Monoclinic LaGaSe2 from first principles

The starting structure is a calculated one from the Alexandria database (agm002066600).

How was it computed?
We optimised the atoms and lattice with plane-wave r2SCAN in VASP, keeping the symmetry. For comparison we relaxed it with the hybrid HSE06 (VASP) and PBEsol (VASP).

Computing times, on virtual CPUs of a shared Intel Xeon server
Method | k-points | One run
r2SCAN (VASP) | 5×6×3 | not given
PBEsol (VASP) | 5×6×3 | not given
MS2 (GPAW) | 5×6×3 | 15 min on 2 CPUs
HLE17 (VASP) | 5×6×3 | not given
DD-r2SCANH (VASP) | 3×3×2 | not given
HSE06 (VASP) | 3×4×2 | not given
One run is the wall time to compute the 8-atom cell from scratch, at fixed geometry with those k-points, plus any analysis of its bands, orbitals and charges, which differs between methods. One run of DD-r2SCANH (VASP) leaves out the run for its permittivity. Semilocal runs correct the energies, forces and stresses of HSE06 (VASP) for a coarse k-mesh, and a single run's time leaves them out.

The HSE06 k-mesh is coarse, which can put its gap about 0.05 eV off.

Where are the atoms?
data_LaGaSe2
_symmetry_space_group_name_H-M 'P21/m'
_symmetry_Int_Tables_number 11
_cell_length_a 5.945
_cell_length_b 4.342
_cell_length_c 8.29
_cell_angle_alpha 90
_cell_angle_beta 110.27
_cell_angle_gamma 90
loop_
_atom_site_label
_atom_site_fract_x
_atom_site_fract_y
_atom_site_fract_z
Ga1 0.7131 0.25 0.1896
Se1 0.2918 0.25 0.5768
Se2 0.2707 0.25 0.0719
La1 0.1455 0.75 0.2939

What does the calculation predict?
Property | Method and value
Band gap (eV) | r2SCAN gives 1.70, HSE06 gives 1.90, PBEsol gives 1.25
Formation energy (eV/atom) | r2SCAN gives −1.579, HSE06 gives −1.558, PBEsol gives −1.394
Volume per atom (Å³) | r2SCAN gives 25.09, HSE06 gives 24.89, PBEsol gives 23.95
Bulk modulus (GPa) | r2SCAN gives 56, PBEsol gives 62
Harmonic-mean electron mass (m_e) | r2SCAN gives 0.538, HSE06 gives 0.433, PBEsol gives 0.408

In r2SCAN the gap is indirect. r2SCAN in the program GPAW has no result, as it didn't converge within the allowed steps. PBEsol in the program GPAW has no result, as it didn't converge within the allowed steps.

What is known of its stability?
At 0 K, PBEsol finds no imaginary vibration at the zone centre.